Relaxed structures: AlPO4

Hydrostatic pressure was applied to AlPO4. The atoms and the lattice relaxed at each pressure.

AlPO4 (I-4), relaxed in PBEsol (VASP):
{"group": "I-4", "cell": {"a": 5.051, "c": 7.417}, "sites": [["Al", "2a", 0, 0, 0], ["O", "8g", 0.0944, 0.269, 0.1323], ["P", "2c", 0, 0.5, 0.25]]}

AlPO4 (I-4), relaxed in LDA (SIESTA):
{"group": "I-4", "cell": {"a": 4.68, "c": 7.338}, "sites": [["Al", "2a", 0, 0, 0], ["O", "8g", 0.1482, 0.2723, 0.1318], ["P", "2c", 0, 0.5, 0.25]]}

AlPO4 (I-4), at 4 GPa, relaxed in PBEsol (VASP):
{"group": "I-4", "cell": {"a": 4.631, "c": 7.375}, "sites": [["Al", "2a", 0, 0, 0], ["O", "8g", 0.1509, 0.2722, 0.1324], ["P", "2c", 0, 0.5, 0.25]]}

AlPO4 (I-4), at 4 GPa, relaxed in LDA (SIESTA) (doubtful: it relaxed to a cell whose proportions differ from the given one's by over 8%):
{"group": "I-4", "cell": {"a": 4.22, "c": 7.639}, "sites": [["Al", "2a", 0, 0, 0], ["O", "8g", 0.192, 0.2721, 0.1342], ["P", "2c", 0, 0.5, 0.25]]}

AlPO4 (I-4), at 8 GPa, relaxed in PBEsol (VASP) (doubtful):
{"group": "I-4", "cell": {"a": 4.287, "c": 7.586}, "sites": [["Al", "2a", 0, 0, 0], ["O", "8g", 0.1847, 0.2725, 0.134], ["P", "2c", 0, 0.5, 0.25]]}

AlPO4 (I-4), at 8 GPa, relaxed in LDA (SIESTA) (doubtful: it relaxed to a cell whose proportions differ from the given one's by over 8%):
{"group": "I-4", "cell": {"a": 3.979, "c": 7.857}, "sites": [["Al", "2a", 0, 0, 0], ["O", "8g", 0.2133, 0.2718, 0.1351], ["P", "2c", 0, 0.5, 0.25]]}

AlPO4 (I-4), at 12 GPa, relaxed in PBEsol (VASP):
{"group": "I-4", "cell": {"a": 4.028, "c": 7.833}, "sites": [["Al", "2a", 0, 0, 0], ["O", "8g", 0.2076, 0.2721, 0.1352], ["P", "2c", 0, 0.5, 0.25]]}

AlPO4 (I-4), at 12 GPa, relaxed in r2SCAN+D4 (VASP):
{"group": "I-4", "cell": {"a": 4.005, "c": 7.819}, "sites": [["Al", "2a", 0, 0, 0], ["O", "8g", 0.2056, 0.2722, 0.1353], ["P", "2c", 0, 0.5, 0.25]]}

AlPO4 (I-4), at 12 GPa, relaxed in LDA (SIESTA):
{"group": "I-4", "cell": {"a": 3.852, "c": 7.946}, "sites": [["Al", "2a", 0, 0, 0], ["O", "8g", 0.2248, 0.2718, 0.1353], ["P", "2c", 0, 0.5, 0.25]]}
